Relaxed structures: CdHg3Zn3Te7

One point defect at a time was put into CdHg3Zn3Te7: Hg-on-Zn antisite (site 1 of 3); Hg-on-Zn antisite (site 2 of 3); Hg-on-Zn antisite (site 3 of 3). The perfect cell has 42 atoms. Its lattice was held, and the atoms relaxed.

CdHg3Zn3Te7 (R3m), relaxed in HSE06:
{"group": "R3m", "cell": {"a": 4.513, "c": 77.598}, "sites": [["Cd", "3a", 0, 0, 0.2873], ["Hg", "3a", 0, 0, 0.1429], ["Hg", "3a", 0, 0, 0.4264], ["Hg", "3a", 0, 0, 0.5706], ["Te", "3a", 0, 0, 0.1067], ["Te", "3a", 0, 0, 0.2509], ["Te", "3a", 0, 0, 0.39], ["Te", "3a", 0, 0, 0.5342], ["Te", "3a", 0, 0, 0.6787], ["Te", "3a", 0, 0, 0.8231], ["Te", "3a", 0, 0, 0.9674], ["Zn", "3a", 0, 0, 0.0016], ["Zn", "3a", 0, 0, 0.713], ["Zn", "3a", 0, 0, 0.8574]]}

CdHg3Zn3Te7 (R3m), relaxed in r2SCAN+D3(BJ):
{"group": "R3m", "cell": {"a": 4.47, "c": 77.206}, "sites": [["Cd", "3a", 0, 0, 0.2874], ["Hg", "3a", 0, 0, 0.1428], ["Hg", "3a", 0, 0, 0.426], ["Hg", "3a", 0, 0, 0.5704], ["Te", "3a", 0, 0, 0.1067], ["Te", "3a", 0, 0, 0.2512], ["Te", "3a", 0, 0, 0.3897], ["Te", "3a", 0, 0, 0.5341], ["Te", "3a", 0, 0, 0.6787], ["Te", "3a", 0, 0, 0.8234], ["Te", "3a", 0, 0, 0.9677], ["Zn", "3a", 0, 0, 0.0018], ["Zn", "3a", 0, 0, 0.7129], ["Zn", "3a", 0, 0, 0.8575]]}

CdHg3Zn3Te7 (started in R3m), relaxed in CAM-B3LYP:
{"group": "Cm", "cell": {"a": 7.807, "b": 4.507, "c": 26.075, "beta": 95.73}, "sites": [["Cd", "2a", 0.2872, 0, 0.8618], ["Hg", "2a", 0.0706, 0.5, 0.7118], ["Hg", "2a", 0.1428, 0, 0.4287], ["Hg", "2a", 0.4264, 0, 0.2793], ["Te", "2a", 0.0343, 0.5, 0.603], ["Te", "2a", 0.1067, 0, 0.3201], ["Te", "2a", 0.1787, 0.5, 0.036], ["Te", "2a", 0.251, 0, 0.7528], ["Te", "2a", 0.3231, 0.5, 0.4692], ["Te", "2a", 0.3902, 0, 0.1703], ["Te", "2a", 0.4673, 0.5, 0.9019], ["Zn", "2a", 0.0015, 0, 0.0044], ["Zn", "2a", 0.213, 0.5, 0.1388], ["Zn", "2a", 0.3573, 0.5, 0.5718]]}

A neutral Hg-on-Zn antisite (site 1 of 3) in CdHg3Zn3Te7 (R3m), 42-atom cell, relaxed in HSE06:
42
Lattice="6.7702 3.9088 0 0 7.8176 0 -2.2567 1.3029 25.866" pbc="T T T"
Hg 2.257 3.909 0.116
Zn 0 7.818 0.129
Zn 4.514 7.817 0.129
Te 4.611 5.268 0.984
Te 2.257 9.008 0.984
Te 6.673 9.177 0.984
Zn -0.014 5.22 3.642
Zn 4.528 5.22 3.642
Zn 2.257 9.104 3.642
Te 0.012 2.613 4.43
Te 2.257 6.501 4.43
Te 4.502 10.43 4.43
Hg 0.007 2.611 7.249
Hg 2.256 6.506 7.249
Hg 4.506 10.428 7.249
Te 2.257 3.909 8.306
Te 0 7.818 8.285
Te 4.513 7.818 8.285
Hg 2.258 3.908 11.117
Hg 0 7.819 11.092
Hg 4.513 7.817 11.092
Te -0.003 5.214 12.131
Te 4.518 5.214 12.136
Te 2.257 9.116 12.136
Zn -0.002 5.213 14.785
Zn 4.515 5.213 14.791
Zn 2.257 9.119 14.791
Te 0.001 2.609 15.569
Te 2.255 6.512 15.569
Te 4.514 10.423 15.569
Hg 0 2.612 18.385
Hg 2.251 6.512 18.385
Hg 4.517 10.421 18.385
Te 2.264 3.905 19.434
Te 0 7.827 19.432
Te 4.505 7.813 19.432
Cd 2.289 3.89 22.254
Cd 4.482 7.799 22.252
Cd 0 7.854 22.252
Te 0 5.212 23.169
Te 4.514 5.212 23.335
Te 2.257 9.12 23.335

A neutral Hg-on-Zn antisite (site 1 of 3) in CdHg3Zn3Te7 (R3m), 42-atom cell, relaxed in PBEsol:
42
Lattice="6.6971 3.8666 0 0 7.7332 0 -2.2324 1.2889 25.6087" pbc="T T T"
Hg 2.232 3.867 0.116
Zn 0 7.734 0.138
Zn 4.464 7.733 0.138
Te 4.57 5.216 0.971
Te 2.232 8.901 0.971
Te 6.592 9.083 0.971
Zn -0.014 5.163 3.594
Zn 4.479 5.163 3.594
Zn 2.233 9.006 3.594
Te 0.013 2.585 4.358
Te 2.233 6.429 4.358
Te 4.453 10.318 4.359
Hg 0.01 2.584 7.15
Hg 2.232 6.432 7.15
Hg 4.456 10.316 7.15
Te 2.233 3.866 8.23
Te 0.001 7.733 8.201
Te 4.465 7.732 8.201
Hg 2.233 3.866 11.012
Hg 0 7.735 10.978
Hg 4.463 7.732 10.978
Te -0.006 5.159 12.03
Te 4.47 5.158 12.037
Te 2.233 9.016 12.037
Zn -0.002 5.157 14.652
Zn 4.466 5.157 14.661
Zn 2.232 9.02 14.661
Te 0.001 2.582 15.407
Te 2.229 6.442 15.407
Te 4.466 10.31 15.407
Hg 0.001 2.588 18.2
Hg 2.224 6.439 18.2
Hg 4.473 10.306 18.2
Te 2.243 3.86 19.254
Te 0 7.745 19.252
Te 4.455 7.727 19.252
Cd 2.269 3.845 22.041
Cd 4.428 7.712 22.039
Cd 0 7.776 22.039
Te 0 5.156 22.933
Te 4.465 5.156 23.121
Te 2.232 9.022 23.121

A neutral Hg-on-Zn antisite (site 1 of 3) in CdHg3Zn3Te7 (R3m), 42-atom cell, relaxed in r2SCAN:
42
Lattice="6.7495 3.8968 0 0 7.7936 0 -2.2498 1.2989 25.8874" pbc="T T T"
Hg 2.249 3.897 0.123
Zn 0 7.794 0.137
Zn 4.499 7.793 0.137
Te 4.61 5.259 0.989
Te 2.25 8.965 0.989
Te 6.639 9.156 0.989
Zn -0.016 5.205 3.633
Zn 4.516 5.205 3.633
Zn 2.25 9.074 3.633
Te 0.014 2.606 4.41
Te 2.25 6.478 4.41
Te 4.486 10.399 4.411
Hg 0.012 2.605 7.23
Hg 2.25 6.48 7.23
Hg 4.488 10.398 7.231
Te 2.25 3.897 8.324
Te 0 7.794 8.288
Te 4.499 7.793 8.288
Hg 2.251 3.896 11.136
Hg 0 7.796 11.09
Hg 4.498 7.793 11.09
Te -0.007 5.2 12.161
Te 4.507 5.2 12.168
Te 2.25 9.084 12.168
Zn -0.003 5.197 14.799
Zn 4.502 5.197 14.807
Zn 2.25 9.09 14.807
Te 0.001 2.602 15.574
Te 2.247 6.492 15.574
Te 4.5 10.391 15.574
Hg 0.001 2.607 18.39
Hg 2.242 6.49 18.39
Hg 4.506 10.388 18.39
Te 2.26 3.891 19.467
Te 0 7.805 19.464
Te 4.489 7.788 19.464
Cd 2.287 3.875 22.28
Cd 0 7.836 22.278
Cd 4.463 7.772 22.278
Te 0 5.196 23.192
Te 4.5 5.196 23.381
Te 2.25 9.092 23.381

A neutral Hg-on-Zn antisite (site 1 of 3) in CdHg3Zn3Te7 (R3m), 42-atom cell, relaxed in CAM-B3LYP:
42
Lattice="6.7607 3.9033 0 0 7.8066 0 -2.2536 1.3011 25.9446" pbc="T T T"
Hg 2.253 3.904 0.114
Zn 0 7.807 0.118
Zn 4.507 7.806 0.118
Te 4.607 5.262 0.985
Te 2.254 8.992 0.985
Te 6.661 9.165 0.985
Zn -0.016 5.214 3.644
Zn 4.523 5.214 3.644
Zn 2.254 9.089 3.644
Te 0.012 2.609 4.449
Te 2.254 6.491 4.449
Te 4.495 10.416 4.448
Hg 0.006 2.606 7.271
Hg 2.253 6.498 7.271
Hg 4.501 10.412 7.271
Te 2.254 3.903 8.329
Te 0 7.807 8.312
Te 4.507 7.806 8.312
Hg 2.254 3.903 11.146
Hg -0.001 7.808 11.126
Hg 4.506 7.807 11.126
Te -0.003 5.206 12.17
Te 4.51 5.206 12.173
Te 2.253 9.104 12.173
Zn -0.001 5.205 14.826
Zn 4.508 5.205 14.83
Zn 2.254 9.106 14.83
Te 0.001 2.604 15.625
Te 2.252 6.504 15.625
Te 4.508 10.408 15.626
Hg 0 2.607 18.445
Hg 2.25 6.503 18.445
Hg 4.51 10.407 18.445
Te 2.261 3.899 19.499
Te 0 7.815 19.497
Te 4.5 7.802 19.497
Cd 2.283 3.886 22.322
Cd 0 7.841 22.32
Cd 4.477 7.79 22.32
Te 0 5.205 23.242
Te 4.508 5.205 23.401
Te 2.254 9.107 23.401

A neutral Hg-on-Zn antisite (site 2 of 3) in CdHg3Zn3Te7 (R3m), 42-atom cell, relaxed in HSE06:
42
Lattice="6.7702 3.9088 0 0 7.8176 0 -2.2567 1.3029 25.866" pbc="T T T"
Zn 2.258 3.908 0.14
Zn 0 7.818 0.131
Zn 4.513 7.817 0.131
Te -0.001 5.212 0.925
Te 4.515 5.212 0.93
Te 2.257 9.119 0.93
Zn -0.001 5.212 3.585
Zn 4.514 5.212 3.592
Zn 2.257 9.119 3.592
Te 0.001 2.608 4.379
Te 2.255 6.513 4.379
Te 4.515 10.422 4.379
Hg 0 2.616 7.198
Hg 2.248 6.51 7.198
Hg 4.521 10.419 7.197
Te 2.267 3.903 8.241
Te 0 7.829 8.24
Te 4.503 7.812 8.24
Hg 2.288 3.891 11.05
Hg 4.482 7.8 11.05
Hg 0 7.854 11.05
Te 0 5.212 11.978
Te 4.514 5.212 12.135
Te 2.257 9.12 12.135
Hg 0 5.212 14.788
Zn 4.514 5.212 14.797
Zn 2.257 9.12 14.797
Te 0 2.49 15.644
Te 2.357 6.572 15.644
Te 4.413 10.481 15.644
Hg 0 2.581 18.456
Hg 2.278 6.528 18.456
Hg 4.491 10.436 18.456
Te 2.238 3.919 19.501
Te 0 7.796 19.501
Te 4.532 7.828 19.501
Cd 2.254 3.911 22.318
Cd 0 7.813 22.318
Cd 4.517 7.82 22.318
Te 4.514 5.212 23.344
Te 2.257 9.12 23.344
Te 0.001 5.211 23.356

A neutral Hg-on-Zn antisite (site 2 of 3) in CdHg3Zn3Te7 (R3m), 42-atom cell, relaxed in PBEsol:
42
Lattice="6.6971 3.8666 0 0 7.7332 0 -2.2324 1.2889 25.6087" pbc="T T T"
Zn 2.233 3.866 0.15
Zn 0 7.734 0.137
Zn 4.463 7.733 0.137
Te -0.002 5.156 0.906
Te 4.466 5.156 0.912
Te 2.232 9.021 0.912
Zn -0.001 5.156 3.532
Zn 4.466 5.156 3.54
Zn 2.232 9.021 3.54
Te 0.001 2.581 4.304
Te 2.23 6.442 4.304
Te 4.467 10.31 4.304
Hg 0.001 2.59 7.095
Hg 2.222 6.437 7.095
Hg 4.477 10.304 7.095
Te 2.245 3.859 8.156
Te 0.001 7.747 8.155
Te 4.454 7.726 8.155
Hg 2.266 3.847 10.936
Hg 4.431 7.714 10.935
Hg 0 7.772 10.935
Te 0 5.155 11.868
Te 4.465 5.156 12.035
Te 2.232 9.022 12.035
Hg -0.001 5.156 14.661
Zn 4.464 5.156 14.664
Zn 2.232 9.022 14.664
Te 0 2.452 15.49
Te 2.342 6.507 15.49
Te 4.355 10.374 15.49
Hg 0 2.549 18.278
Hg 2.258 6.459 18.278
Hg 4.439 10.326 18.278
Te 2.211 3.879 19.326
Te 0 7.708 19.326
Te 4.487 7.746 19.326
Cd 2.228 3.869 22.109
Cd -0.001 7.728 22.109
Cd 4.469 7.737 22.109
Te 0 5.155 23.141
Te 4.465 5.156 23.126
Te 2.232 9.022 23.126

A neutral Hg-on-Zn antisite (site 2 of 3) in CdHg3Zn3Te7 (R3m), 42-atom cell, relaxed in r2SCAN:
42
Lattice="6.7495 3.8968 0 0 7.7936 0 -2.2498 1.2989 25.8874" pbc="T T T"
Zn 2.25 3.897 0.149
Zn 0 7.795 0.139
Zn 4.499 7.793 0.139
Te -0.001 5.197 0.925
Te 4.501 5.196 0.93
Te 2.25 9.091 0.93
Zn -0.001 5.196 3.572
Zn 4.501 5.196 3.579
Zn 2.25 9.091 3.579
Te 0.001 2.601 4.357
Te 2.248 6.492 4.357
Te 4.502 10.39 4.357
Hg 0 2.609 7.176
Hg 2.24 6.489 7.176
Hg 4.509 10.386 7.176
Te 2.262 3.89 8.245
Te 0 7.807 8.244
Te 4.489 7.787 8.244
Hg 2.288 3.875 11.052
Hg 0 7.838 11.051
Hg 4.461 7.772 11.051
Te 0 5.196 11.987
Te 4.5 5.196 12.17
Te 2.25 9.092 12.17
Hg 0 5.196 14.799
Zn 4.5 5.196 14.816
Zn 2.25 9.093 14.816
Te 0 2.467 15.656
Te 2.363 6.56 15.656
Te 4.386 10.457 15.656
Hg 0 2.569 18.466
Hg 2.275 6.509 18.466
Hg 4.474 10.406 18.466
Te 2.229 3.909 19.538
Te 0 7.769 19.538
Te 4.521 7.806 19.538
Cd 2.246 3.899 22.349
Cd -0.001 7.789 22.349
Cd 4.504 7.797 22.349
Te 0 5.196 23.401
Te 4.5 5.196 23.387
Te 2.249 9.092 23.387

A neutral Hg-on-Zn antisite (site 2 of 3) in CdHg3Zn3Te7 (R3m), 42-atom cell, relaxed in CAM-B3LYP:
42
Lattice="6.7607 3.9033 0 0 7.8066 0 -2.2536 1.3011 25.9446" pbc="T T T"
Zn 2.254 3.903 0.128
Zn 0 7.807 0.12
Zn 4.507 7.806 0.12
Te -0.001 5.205 0.929
Te 4.508 5.205 0.933
Te 2.254 9.107 0.933
Zn -0.001 5.205 3.589
Zn 4.508 5.205 3.594
Zn 2.254 9.107 3.594
Te 0.001 2.604 4.399
Te 2.252 6.504 4.399
Te 4.509 10.408 4.399
Hg 0 2.61 7.221
Hg 2.246 6.501 7.221
Hg 4.514 10.405 7.221
Te 2.263 3.898 8.268
Te 0 7.817 8.268
Te 4.498 7.801 8.268
Hg 2.282 3.887 11.084
Hg 0 7.84 11.084
Hg 4.478 7.79 11.084
Te 0 5.204 12.022
Te 4.507 5.204 12.172
Te 2.253 9.108 12.172
Hg 0 5.204 14.838
Zn 4.507 5.204 14.838
Zn 2.254 9.108 14.838
Te 0 2.483 15.698
Te 2.357 6.565 15.698
Te 4.404 10.468 15.698
Hg 0 2.578 18.515
Hg 2.275 6.518 18.515
Hg 4.485 10.421 18.515
Te 2.236 3.913 19.564
Te 0 7.786 19.564
Te 4.525 7.817 19.564
Cd 2.25 3.905 22.384
Cd -0.001 7.803 22.385
Cd 4.51 7.809 22.385
Te 0 5.204 23.421
Te 4.507 5.205 23.41
Te 2.253 9.108 23.41

A neutral Hg-on-Zn antisite (site 3 of 3) in CdHg3Zn3Te7 (R3m), 42-atom cell, relaxed in HSE06:
42
Lattice="6.7702 3.9088 0 0 7.8176 0 -2.2567 1.3029 25.866" pbc="T T T"
Zn 0 0.018 0.086
Zn 2.273 3.899 0.086
Zn 4.498 7.808 0.086
Te 0 5.212 0.788
Te 4.514 5.212 0.919
Te 2.257 9.12 0.919
Hg 0 5.212 3.607
Zn 4.514 5.212 3.589
Zn 2.257 9.12 3.589
Te 0 2.486 4.454
Te 2.361 6.574 4.454
Te 4.41 10.483 4.453
Hg 0 2.577 7.269
Hg 2.281 6.529 7.269
Hg 4.488 10.438 7.269
Te 2.237 3.92 8.31
Te 0 7.794 8.31
Te 4.533 7.829 8.31
Hg 2.253 3.911 11.118
Hg -0.001 7.812 11.117
Hg 4.518 7.821 11.117
Te 4.514 5.212 12.147
Te 2.256 9.12 12.147
Te 0.001 5.211 12.161
Zn 0.001 5.211 14.813
Zn 4.513 5.214 14.802
Zn 2.255 9.12 14.802
Te 0 2.604 15.588
Te 2.258 6.515 15.588
Te 4.512 10.424 15.581
Hg -0.001 2.604 18.405
Hg 2.258 6.516 18.405
Hg 4.511 10.425 18.393
Te 2.258 3.908 19.449
Te -0.003 7.814 19.449
Te 4.515 7.822 19.449
Cd 2.265 3.904 22.267
Cd -0.008 7.812 22.267
Cd 4.514 7.827 22.267
Te 0.011 5.206 23.298
Te 4.514 5.223 23.297
Te 2.247 9.114 23.297

A neutral Hg-on-Zn antisite (site 3 of 3) in CdHg3Zn3Te7 (R3m), 42-atom cell, relaxed in PBEsol:
42
Lattice="6.6971 3.8666 0 0 7.7332 0 -2.2324 1.2889 25.6087" pbc="T T T"
Zn -0.001 0.021 0.089
Zn 2.25 3.857 0.089
Zn 4.447 7.723 0.089
Te 0 5.156 0.758
Te 4.465 5.156 0.9
Te 2.232 9.022 0.9
Zn 4.465 5.155 3.534
Zn 2.233 9.022 3.534
Hg 0 5.155 3.556
Te 0.001 2.447 4.387
Te 2.346 6.509 4.387
Te 4.352 10.376 4.386
Hg 0.001 2.546 7.173
Hg 2.26 6.46 7.173
Hg 4.438 10.326 7.172
Te 2.211 3.879 8.231
Te 0.001 7.706 8.231
Te 4.488 7.746 8.231
Hg 2.227 3.87 11.009
Hg -0.001 7.727 11.009
Hg 4.47 7.738 11.009
Te 4.465 5.157 12.047
Te 2.231 9.022 12.047
Te 0.001 5.155 12.065
Zn 0.002 5.155 14.687
Zn 4.464 5.158 14.672
Zn 2.23 9.021 14.672
Te 0 2.576 15.429
Te 2.234 6.445 15.429
Te 4.463 10.312 15.418
Hg 0 2.575 18.224
Hg 2.235 6.446 18.224
Hg 4.462 10.312 18.207
Te 2.235 3.865 19.269
Te -0.004 7.729 19.269
Te 4.467 7.739 19.269
Cd 2.243 3.86 22.053
Cd -0.011 7.727 22.053
Cd 4.465 7.746 22.053
Te 0.013 5.148 23.077
Te 4.465 5.17 23.076
Te 2.22 9.015 23.076

A neutral Hg-on-Zn antisite (site 3 of 3) in CdHg3Zn3Te7 (R3m), 42-atom cell, relaxed in r2SCAN:
42
Lattice="6.7495 3.8968 0 0 7.7936 0 -2.2498 1.2989 25.8874" pbc="T T T"
Zn 0 0.019 0.09
Zn 2.266 3.888 0.09
Zn 4.483 7.784 0.09
Te 0 5.196 0.778
Te 4.5 5.196 0.918
Te 2.25 9.093 0.918
Hg 0 5.195 3.605
Zn 4.5 5.196 3.573
Zn 2.25 9.092 3.573
Te 0.001 2.46 4.437
Te 2.37 6.563 4.437
Te 4.381 10.46 4.437
Hg 0 2.563 7.253
Hg 2.28 6.512 7.253
Hg 4.47 10.409 7.251
Te 2.227 3.91 8.319
Te 0 7.766 8.319
Te 4.524 7.808 8.319
Hg 2.245 3.9 11.124
Hg -0.001 7.787 11.124
Hg 4.504 7.798 11.124
Te 0.001 5.195 12.195
Te 4.5 5.197 12.178
Te 2.249 9.092 12.178
Zn 0.002 5.195 14.832
Zn 4.499 5.198 14.818
Zn 2.248 9.091 14.818
Te 0 2.596 15.596
Te 2.251 6.496 15.596
Te 4.498 10.392 15.586
Hg 0 2.595 18.413
Hg 2.252 6.497 18.413
Hg 4.497 10.393 18.397
Te 2.252 3.896 19.482
Te -0.004 7.789 19.482
Te 4.501 7.799 19.482
Cd 2.261 3.89 22.294
Cd -0.011 7.787 22.294
Cd 4.5 7.807 22.294
Te 0.013 5.188 23.337
Te 4.5 5.21 23.337
Te 2.237 9.085 23.337

A neutral Hg-on-Zn antisite (site 3 of 3) in CdHg3Zn3Te7 (R3m), 42-atom cell, relaxed in r2SCAN+D3(BJ):
42
Lattice="6.7057 3.8715 0 0 7.7431 0 -2.2352 1.2905 25.7352" pbc="T T T"
Zn 0 0.018 0.095
Zn 2.251 3.863 0.095
Zn 4.454 7.734 0.095
Te 0 5.162 0.775
Te 4.47 5.162 0.91
Te 2.235 9.034 0.91
Zn 4.471 5.162 3.549
Zn 2.235 9.033 3.549
Hg 0 5.162 3.588
Te 0 2.442 4.408
Te 2.356 6.522 4.408
Te 4.35 10.393 4.407
Hg 0 2.546 7.204
Hg 2.266 6.47 7.204
Hg 4.441 10.341 7.203
Te 2.211 3.885 8.27
Te 0 7.714 8.27
Te 4.496 7.758 8.27
Hg 2.23 3.874 11.057
Hg -0.002 7.736 11.056
Hg 4.476 7.748 11.056
Te 0.001 5.161 12.129
Te 4.47 5.164 12.11
Te 2.234 9.033 12.11
Zn 4.47 5.165 14.735
Zn 2.233 9.032 14.735
Zn 0.002 5.161 14.751
Te 0 2.579 15.502
Te 2.237 6.454 15.502
Te 4.469 10.325 15.49
Hg 0 2.577 18.301
Hg 2.238 6.455 18.301
Hg 4.467 10.326 18.282
Te 2.237 3.87 19.37
Te -0.004 7.738 19.37
Te 4.473 7.749 19.37
Cd 2.248 3.864 22.162
Cd -0.013 7.736 22.162
Cd 4.471 7.758 22.162
Te 0.014 5.154 23.204
Te 4.471 5.178 23.204
Te 2.222 9.026 23.204

A neutral Hg-on-Zn antisite (site 3 of 3) in CdHg3Zn3Te7 (R3m), 42-atom cell, relaxed in CAM-B3LYP:
42
Lattice="6.7607 3.9033 0 0 7.8066 0 -2.2536 1.3011 25.9446" pbc="T T T"
Zn 0 0.016 0.076
Zn 2.268 3.895 0.076
Zn 4.493 7.798 0.076
Te 0 5.204 0.798
Te 4.507 5.204 0.922
Te 2.254 9.108 0.922
Hg 0 5.204 3.621
Zn 4.507 5.204 3.593
Zn 2.254 9.108 3.593
Te 0 2.479 4.47
Te 2.36 6.567 4.47
Te 4.401 10.47 4.471
Hg 0 2.574 7.29
Hg 2.278 6.52 7.29
Hg 4.483 10.423 7.291
Te 2.235 3.914 8.335
Te 0 7.784 8.335
Te 4.527 7.817 8.335
Hg 2.25 3.905 11.149
Hg -0.001 7.802 11.15
Hg 4.511 7.81 11.15
Te 0.001 5.204 12.197
Te 4.507 5.205 12.185
Te 2.253 9.107 12.185
Zn 4.507 5.206 14.842
Zn 2.252 9.107 14.842
Zn 0.001 5.204 14.851
Te 0 2.601 15.644
Te 2.255 6.506 15.644
Te 4.506 10.409 15.638
Hg 0 2.6 18.465
Hg 2.255 6.507 18.465
Hg 4.505 10.41 18.454
Te 2.255 3.902 19.514
Te -0.002 7.803 19.513
Te 4.509 7.81 19.513
Cd 2.261 3.899 22.335
Cd -0.008 7.802 22.334
Cd 4.507 7.816 22.334
Te 0.01 5.199 23.365
Te 4.507 5.216 23.365
Te 2.243 9.102 23.365
